Zn2Cd3S3Se2 (Cm)

Zn2Cd3S3Se2 was built from Cd5S3Se2 (Cm; itself made from CdS by substitution) by replacing 40% of the Cd by Zn in an ordered pattern.

Method
The DFT code relaxed the cell in PBE, with the DFT code's soft PAW datasets, plane waves to 420 eV, Gaussian smearing of 0.02 eV. A copy was also relaxed with the machine-learned potential PET-OMat-S.

Computing times, on virtual CPUs of a shared Intel Xeon (Granite Rapids) server
Method | k-points | One run
PBE | 6×6×6 | 3.5 min on 2 CPUs
PET-OMat-S | n/a | under 1 s on 1 CPU
One run is the wall time to compute the 10-atom cell from scratch, at fixed geometry with those k-points, plus any analysis of its bands, orbitals and charges, which differs between methods.

The formation energy's elemental references include the S8 molecule.

Structure
The crystal is monoclinic (Cm). Its primitive cell in POSCAR format:
Zn2Cd3S3Se2
1.0
1.1869 -3.9383 0
5.9726 3.9479 -0.0094
1.1784 2.5031 8.8286
S Se Cd Zn
3 2 3 2
Direct
0.9899 0.734 0.2459
0.5894 0.5289 0.65
0.2151 0.359 0.0712
0.8043 0.1632 0.4454
0.3981 0.9631 0.833
0.0091 0.0108 0.0075
0.5948 0.7882 0.4015
0.1944 0.5832 0.8057
0.8036 0.4082 0.1989
0.4011 0.2113 0.591

Properties
Property | Method and value
Band gap (eV) | PBE gives 0.94
Formation energy (eV/atom) | PBE gives −0.684, PET-OMat-S gives −0.678
Volume per atom (Å³) | PBE gives 24.91, PET-OMat-S gives 25.02
Bulk modulus (GPa) | PET-OMat-S gives 54
Harmonic-mean electron mass (m_e) | PBE gives 0.104
Harmonic-mean hole mass (m_e) | PBE gives 0.27

In PBE the gap is direct; the valence edge is mainly Se p and S p.

Stability
At 0 K, PET-OMat-S finds no imaginary vibration in a supercell of 80 atoms. Its PBE energy of mixing from Cd5S3Se2 and Zn5S3Se2 in the Cm structure is +10 meV/atom.